Relaxed structures: Ga4SeS3

In Ga4SeS3, every Ga atom was replaced by Al or In. Each began in the structure of Ga4SeS3, and the atoms and the lattice relaxed within its symmetry.

Ga4SeS3 (Cm), relaxed in r2SCAN+D3(BJ) (our DFT code):
{"group": "Cm", "cell": {"a": 15.812, "b": 3.633, "c": 6.286, "beta": 97.58}, "sites": [["Ga", "2a", 0.0785, 0.5, 0.5265], ["Ga", "2a", 0.0789, 0, 0.0262], ["Ga", "2a", 0.4236, 0, 0.478], ["Ga", "2a", 0.4241, 0.5, 0.971], ["S", "2a", 0.1452, 0, 0.3821], ["S", "2a", 0.1456, 0.5, 0.8816], ["S", "2a", 0.357, 0.5, 0.6194], ["Se", "2a", 0.347, 0, 0.1153]]}

Ga4SeS3 (Cm), relaxed in rVV10 (our DFT code):
{"group": "Cm", "cell": {"a": 15.799, "b": 3.712, "c": 6.422, "beta": 97.74}, "sites": [["Ga", "2a", 0.0775, 0, 0.0295], ["Ga", "2a", 0.0778, 0.5, 0.5226], ["Ga", "2a", 0.4196, 0.5, 0.9732], ["Ga", "2a", 0.4198, 0, 0.473], ["S", "2a", 0.1453, 0, 0.3813], ["S", "2a", 0.3517, 0, 0.1175], ["S", "2a", 0.352, 0.5, 0.617], ["Se", "2a", 0.1562, 0.5, 0.8858]]}

Ga4SeS3 (Cm), relaxed in PBEsol+D3(BJ) (VASP):
{"group": "Cm", "cell": {"a": 15.251, "b": 3.587, "c": 6.206, "beta": 97.73}, "sites": [["Ga", "2a", 0.0779, 0, 0.0301], ["Ga", "2a", 0.079, 0.5, 0.5221], ["Ga", "2a", 0.4184, 0.5, 0.9734], ["Ga", "2a", 0.4193, 0, 0.4726], ["S", "2a", 0.1498, 0, 0.3826], ["S", "2a", 0.3477, 0, 0.1167], ["S", "2a", 0.3485, 0.5, 0.6157], ["Se", "2a", 0.1594, 0.5, 0.8868]]}

Ga4SeS3 (Cm), relaxed in r2SCAN+rVV10+SOC (our DFT code):
{"group": "Cm", "cell": {"a": 15.819, "b": 3.635, "c": 6.29, "beta": 97.58}, "sites": [["Ga", "2a", 0.0786, 0.5, 0.5265], ["Ga", "2a", 0.079, 0, 0.0262], ["Ga", "2a", 0.4235, 0, 0.478], ["Ga", "2a", 0.424, 0.5, 0.9709], ["S", "2a", 0.1454, 0, 0.3822], ["S", "2a", 0.1459, 0.5, 0.8817], ["S", "2a", 0.3568, 0.5, 0.6193], ["Se", "2a", 0.3469, 0, 0.1152]]}

Ga4SeS3 (Cm), relaxed in SCAN+rVV10 (VASP):
{"group": "Cm", "cell": {"a": 15.762, "b": 3.634, "c": 6.289, "beta": 97.38}, "sites": [["Ga", "2a", 0.0787, 0.5, 0.526], ["Ga", "2a", 0.0789, 0, 0.0261], ["Ga", "2a", 0.4235, 0, 0.4777], ["Ga", "2a", 0.4238, 0.5, 0.9715], ["S", "2a", 0.146, 0, 0.3811], ["S", "2a", 0.1461, 0.5, 0.8805], ["S", "2a", 0.3568, 0.5, 0.6208], ["Se", "2a", 0.3461, 0, 0.1163]]}

Ga4SeS3 (Cm), relaxed in HSE06+D3(BJ) (our DFT code):
{"group": "Cm", "cell": {"a": 15.476, "b": 3.609, "c": 6.248, "beta": 97.68}, "sites": [["Ga", "2a", 0.0802, 0.5, 0.527], ["Ga", "2a", 0.0809, 0, 0.0266], ["Ga", "2a", 0.4217, 0, 0.4778], ["Ga", "2a", 0.4225, 0.5, 0.9703], ["S", "2a", 0.1485, 0, 0.3832], ["S", "2a", 0.1491, 0.5, 0.8824], ["S", "2a", 0.3534, 0.5, 0.6184], ["Se", "2a", 0.3437, 0, 0.1143]]}

Ga4SeS3 (Cm), relaxed in LDA (CP2K):
{"group": "Cm", "cell": {"a": 15.478, "b": 3.599, "c": 6.227, "beta": 97.65}, "sites": [["Ga", "2a", 0.0769, 0, 0.0292], ["Ga", "2a", 0.0775, 0.5, 0.5222], ["Ga", "2a", 0.42, 0.5, 0.9735], ["Ga", "2a", 0.4205, 0, 0.4734], ["S", "2a", 0.1463, 0, 0.3815], ["S", "2a", 0.351, 0, 0.1175], ["S", "2a", 0.3513, 0.5, 0.6169], ["Se", "2a", 0.1565, 0.5, 0.8858]]}

Al4SeS3 (Cm), relaxed in rVV10 (our DFT code):
{"group": "Cm", "cell": {"a": 16.074, "b": 3.673, "c": 6.356, "beta": 97.52}, "sites": [["Al", "2a", 0.0792, 0, 0.031], ["Al", "2a", 0.0798, 0.5, 0.5219], ["Al", "2a", 0.4171, 0.5, 0.9728], ["Al", "2a", 0.4178, 0, 0.4723], ["S", "2a", 0.1443, 0, 0.381], ["S", "2a", 0.3529, 0, 0.1182], ["S", "2a", 0.3535, 0.5, 0.6175], ["Se", "2a", 0.1555, 0.5, 0.8853]]}

Al4SeS3 (Cm), relaxed in PBEsol+D3(BJ) (VASP):
{"group": "Cm", "cell": {"a": 15.654, "b": 3.563, "c": 6.165, "beta": 97.43}, "sites": [["Al", "2a", 0.0803, 0, 0.0327], ["Al", "2a", 0.0819, 0.5, 0.521], ["Al", "2a", 0.4152, 0.5, 0.9736], ["Al", "2a", 0.4167, 0, 0.4706], ["S", "2a", 0.1509, 0, 0.383], ["S", "2a", 0.3468, 0, 0.1168], ["S", "2a", 0.3488, 0.5, 0.6159], ["Se", "2a", 0.1595, 0.5, 0.8864]]}

Al4SeS3 (Cm), relaxed in HSE06+D3(BJ) (our DFT code):
{"group": "Cm", "cell": {"a": 15.794, "b": 3.579, "c": 6.194, "beta": 97.43}, "sites": [["Al", "2a", 0.0796, 0, 0.0317], ["Al", "2a", 0.0807, 0.5, 0.5216], ["Al", "2a", 0.4164, 0.5, 0.9732], ["Al", "2a", 0.4174, 0, 0.4716], ["S", "2a", 0.1471, 0, 0.3819], ["S", "2a", 0.3506, 0, 0.1177], ["S", "2a", 0.3518, 0.5, 0.6169], ["Se", "2a", 0.1564, 0.5, 0.8854]]}

Al4SeS3 (Cm), relaxed in LDA (CP2K):
{"group": "Cm", "cell": {"a": 15.842, "b": 3.569, "c": 6.174, "beta": 97.41}, "sites": [["Al", "2a", 0.0794, 0, 0.0315], ["Al", "2a", 0.0802, 0.5, 0.5219], ["Al", "2a", 0.417, 0.5, 0.9731], ["Al", "2a", 0.4178, 0, 0.4717], ["S", "2a", 0.1471, 0, 0.3821], ["S", "2a", 0.3503, 0, 0.1172], ["S", "2a", 0.3514, 0.5, 0.6167], ["Se", "2a", 0.1569, 0.5, 0.8858]]}

In4SeS3 (Cm), relaxed in rVV10 (our DFT code):
{"group": "Cm", "cell": {"a": 16.591, "b": 3.995, "c": 6.912, "beta": 97.95}, "sites": [["In", "2a", 0.0845, 0, 0.0313], ["In", "2a", 0.0853, 0.5, 0.5257], ["In", "2a", 0.4122, 0.5, 0.9706], ["In", "2a", 0.4125, 0, 0.4706], ["S", "2a", 0.1559, 0, 0.385], ["S", "2a", 0.3418, 0, 0.1142], ["S", "2a", 0.3418, 0.5, 0.6134], ["Se", "2a", 0.166, 0.5, 0.8891]]}

In4SeS3 (Cm), relaxed in PBEsol+D3(BJ) (VASP):
{"group": "Cm", "cell": {"a": 16.061, "b": 3.853, "c": 6.666, "beta": 97.89}, "sites": [["In", "2a", 0.0844, 0, 0.0317], ["In", "2a", 0.0859, 0.5, 0.5253], ["In", "2a", 0.4115, 0.5, 0.9707], ["In", "2a", 0.4127, 0, 0.4704], ["S", "2a", 0.1599, 0, 0.3861], ["S", "2a", 0.3381, 0, 0.1135], ["S", "2a", 0.3387, 0.5, 0.612], ["Se", "2a", 0.1688, 0.5, 0.8902]]}

In4SeS3 (Cm), relaxed in r2SCAN+rVV10+SOC (our DFT code):
{"group": "Cm", "cell": {"a": 16.627, "b": 3.912, "c": 6.769, "beta": 97.77}, "sites": [["In", "2a", 0.0828, 0, 0.0305], ["In", "2a", 0.0838, 0.5, 0.5252], ["In", "2a", 0.4137, 0.5, 0.9712], ["In", "2a", 0.4145, 0, 0.4713], ["S", "2a", 0.1535, 0, 0.3842], ["S", "2a", 0.3443, 0, 0.1152], ["S", "2a", 0.3445, 0.5, 0.6141], ["Se", "2a", 0.163, 0.5, 0.8882]]}

In4SeS3 (Cm), relaxed in HSE06+D3(BJ) (our DFT code):
{"group": "Cm", "cell": {"a": 16.243, "b": 3.879, "c": 6.716, "beta": 97.87}, "sites": [["In", "2a", 0.0869, 0.5, 0.5291], ["In", "2a", 0.0878, 0, 0.0292], ["In", "2a", 0.4148, 0, 0.4747], ["In", "2a", 0.416, 0.5, 0.9688], ["S", "2a", 0.158, 0, 0.3867], ["S", "2a", 0.1583, 0.5, 0.8853], ["S", "2a", 0.3437, 0.5, 0.6151], ["Se", "2a", 0.3344, 0, 0.1111]]}

In4SeS3 (Cm), relaxed in LDA (CP2K):
{"group": "Cm", "cell": {"a": 16.256, "b": 3.868, "c": 6.692, "beta": 97.83}, "sites": [["In", "2a", 0.0864, 0.5, 0.5291], ["In", "2a", 0.0871, 0, 0.0289], ["In", "2a", 0.4154, 0, 0.4751], ["In", "2a", 0.4164, 0.5, 0.9687], ["S", "2a", 0.1587, 0, 0.3868], ["S", "2a", 0.1591, 0.5, 0.8859], ["S", "2a", 0.3431, 0.5, 0.6147], ["Se", "2a", 0.3339, 0, 0.1109]]}

Al4SeS3 (Cm), held on the lattice of Ga4SeS3, relaxed in r2SCAN+D3(BJ) (our DFT code):
{"group": "Cm", "cell": {"a": 15.811, "b": 3.633, "c": 6.286, "beta": 97.59}, "sites": [["Al", "2a", 0.0798, 0, 0.0322], ["Al", "2a", 0.0808, 0.5, 0.5215], ["Al", "2a", 0.4163, 0.5, 0.9731], ["Al", "2a", 0.4173, 0, 0.4713], ["S", "2a", 0.1458, 0, 0.3818], ["S", "2a", 0.3519, 0, 0.1178], ["S", "2a", 0.3533, 0.5, 0.6172], ["Se", "2a", 0.1549, 0.5, 0.8852]]}

Al4SeS3 (Cm), held on the lattice of Ga4SeS3, relaxed in rVV10 (our DFT code):
{"group": "Cm", "cell": {"a": 15.799, "b": 3.712, "c": 6.422, "beta": 97.74}, "sites": [["Al", "2a", 0.0801, 0, 0.0323], ["Al", "2a", 0.081, 0.5, 0.5216], ["Al", "2a", 0.4158, 0.5, 0.9726], ["Al", "2a", 0.4167, 0, 0.4713], ["S", "2a", 0.1456, 0, 0.3816], ["S", "2a", 0.3518, 0, 0.1178], ["S", "2a", 0.3528, 0.5, 0.617], ["Se", "2a", 0.1561, 0.5, 0.8857]]}

Al4SeS3 (Cm), held on the lattice of Ga4SeS3, relaxed in PBEsol+D3(BJ) (VASP):
{"group": "Cm", "cell": {"a": 15.254, "b": 3.587, "c": 6.207, "beta": 97.72}, "sites": [["Al", "2a", 0.0815, 0, 0.0352], ["Al", "2a", 0.0838, 0.5, 0.5197], ["Al", "2a", 0.4132, 0.5, 0.9741], ["Al", "2a", 0.4153, 0, 0.4688], ["S", "2a", 0.1542, 0, 0.3843], ["S", "2a", 0.344, 0, 0.1158], ["S", "2a", 0.3475, 0.5, 0.6152], ["Se", "2a", 0.1606, 0.5, 0.8868]]}

Al4SeS3 (Cm), held on the lattice of Ga4SeS3, relaxed in SCAN+rVV10 (VASP):
{"group": "Cm", "cell": {"a": 15.774, "b": 3.634, "c": 6.288, "beta": 97.41}, "sites": [["Al", "2a", 0.0796, 0, 0.0311], ["Al", "2a", 0.0811, 0.5, 0.5204], ["Al", "2a", 0.416, 0.5, 0.974], ["Al", "2a", 0.4171, 0, 0.4725], ["S", "2a", 0.1459, 0, 0.3797], ["S", "2a", 0.3521, 0, 0.1197], ["S", "2a", 0.3533, 0.5, 0.6188], ["Se", "2a", 0.155, 0.5, 0.8838]]}

Al4SeS3 (Cm), held on the lattice of Ga4SeS3, relaxed in HSE06+D3(BJ) (our DFT code):
{"group": "Cm", "cell": {"a": 15.478, "b": 3.61, "c": 6.248, "beta": 97.68}, "sites": [["Al", "2a", 0.0807, 0, 0.0333], ["Al", "2a", 0.0822, 0.5, 0.5211], ["Al", "2a", 0.4148, 0.5, 0.9732], ["Al", "2a", 0.4162, 0, 0.4704], ["S", "2a", 0.1491, 0, 0.3827], ["S", "2a", 0.3489, 0, 0.1171], ["S", "2a", 0.3509, 0.5, 0.6163], ["Se", "2a", 0.1572, 0.5, 0.8859]]}

Al4SeS3 (Cm), held on the lattice of Ga4SeS3, relaxed in LDA (CP2K):
{"group": "Cm", "cell": {"a": 15.479, "b": 3.598, "c": 6.227, "beta": 97.65}, "sites": [["Al", "2a", 0.0806, 0, 0.0333], ["Al", "2a", 0.0819, 0.5, 0.5211], ["Al", "2a", 0.4152, 0.5, 0.9734], ["Al", "2a", 0.4164, 0, 0.4703], ["S", "2a", 0.1498, 0, 0.383], ["S", "2a", 0.3479, 0, 0.1166], ["S", "2a", 0.35, 0.5, 0.616], ["Se", "2a", 0.1581, 0.5, 0.8863]]}
